Relaxed structures: MgZn2O3

The crystal structure of MgZn2O3 was changed from P-3m1 to Immm or Imm2. The composition was held, and the atoms and the lattice relaxed within each structure's symmetry.

MgZn2O3 (P-3m1), relaxed in r2SCAN (VASP):
{"group": "P-3m1", "cell": {"a": 3.008, "c": 7.35}, "sites": [["Mg", "1a", 0, 0, 0], ["O", "1b", 0, 0, 0.5], ["O", "2d", "1/3", "2/3", 0.8396], ["Zn", "2d", "1/3", "2/3", 0.3311]]}

MgZn2O3 (P-3m1), relaxed in optB86b-vdW (VASP):
{"group": "P-3m1", "cell": {"a": 3.026, "c": 7.385}, "sites": [["Mg", "1a", 0, 0, 0], ["O", "1b", 0, 0, 0.5], ["O", "2d", "1/3", "2/3", 0.84], ["Zn", "2d", "1/3", "2/3", 0.3311]]}

MgZn2O3 (P-3m1), relaxed in mBEEF (VASP):
{"group": "P-3m1", "cell": {"a": 3.023, "c": 7.35}, "sites": [["Mg", "1a", 0, 0, 0], ["O", "1b", 0, 0, 0.5], ["O", "2d", "1/3", "2/3", 0.8408], ["Zn", "2d", "1/3", "2/3", 0.3305]]}

MgZn2O3 (P-3m1), relaxed in optB88-vdW (SIESTA):
{"group": "P-3m1", "cell": {"a": 3.042, "c": 7.423}, "sites": [["Mg", "1a", 0, 0, 0], ["O", "1b", 0, 0, 0.5], ["O", "2d", "1/3", "2/3", 0.8391], ["Zn", "2d", "1/3", "2/3", 0.3318]]}

MgZn2O3 (Immm), relaxed in r2SCAN (VASP):
{"group": "Immm", "cell": {"a": 3.009, "b": 4.25, "c": 9.014}, "sites": [["Mg", "2a", 0, 0, 0], ["O", "2d", 0, 0.5, 0], ["O", "4j", 0, 0.5, 0.3374], ["Zn", "4i", 0, 0, 0.3324]]}

MgZn2O3 (Immm), relaxed in optB86b-vdW (VASP):
{"group": "Immm", "cell": {"a": 3.027, "b": 4.272, "c": 9.059}, "sites": [["Mg", "2a", 0, 0, 0], ["O", "2d", 0, 0.5, 0], ["O", "4j", 0, 0.5, 0.3376], ["Zn", "4i", 0, 0, 0.3322]]}

MgZn2O3 (Imm2), relaxed in r2SCAN (VASP):
{"group": "Imm2", "cell": {"a": 3.234, "b": 9.673, "c": 4.539}, "sites": [["Mg", "2a", 0, 0, 0.9998], ["O", "2b", 0, 0.5, 0.7428], ["O", "4d", 0, 0.1652, 0.7485], ["Zn", "4d", 0, 0.3335, 0.9958]]}

MgZn2O3 (Imm2), relaxed in optB86b-vdW (VASP):
{"group": "Imm2", "cell": {"a": 3.254, "b": 9.724, "c": 4.561}, "sites": [["Mg", "2a", 0, 0, 0.9999], ["O", "2b", 0, 0.5, 0.2577], ["O", "4d", 0, 0.1651, 0.2515], ["Zn", "4d", 0, 0.3335, 0.0041]]}

MgZn2O3 (Imm2), relaxed in mBEEF (VASP):
{"group": "Imm2", "cell": {"a": 3.247, "b": 9.797, "c": 4.544}, "sites": [["Mg", "2a", 0, 0, 0.9994], ["O", "2b", 0, 0.5, 0.2567], ["O", "4d", 0, 0.1643, 0.2487], ["Zn", "4d", 0, 0.3333, 0.0077]]}

MgZn2O3 (Imm2), relaxed in optB88-vdW (SIESTA):
{"group": "Imm2", "cell": {"a": 3.281, "b": 9.802, "c": 4.58}, "sites": [["Mg", "2a", 0, 0, 0.9999], ["O", "2b", 0, 0.5, 0.2568], ["O", "4d", 0, 0.1653, 0.2519], ["Zn", "4d", 0, 0.3333, 0.0042]]}
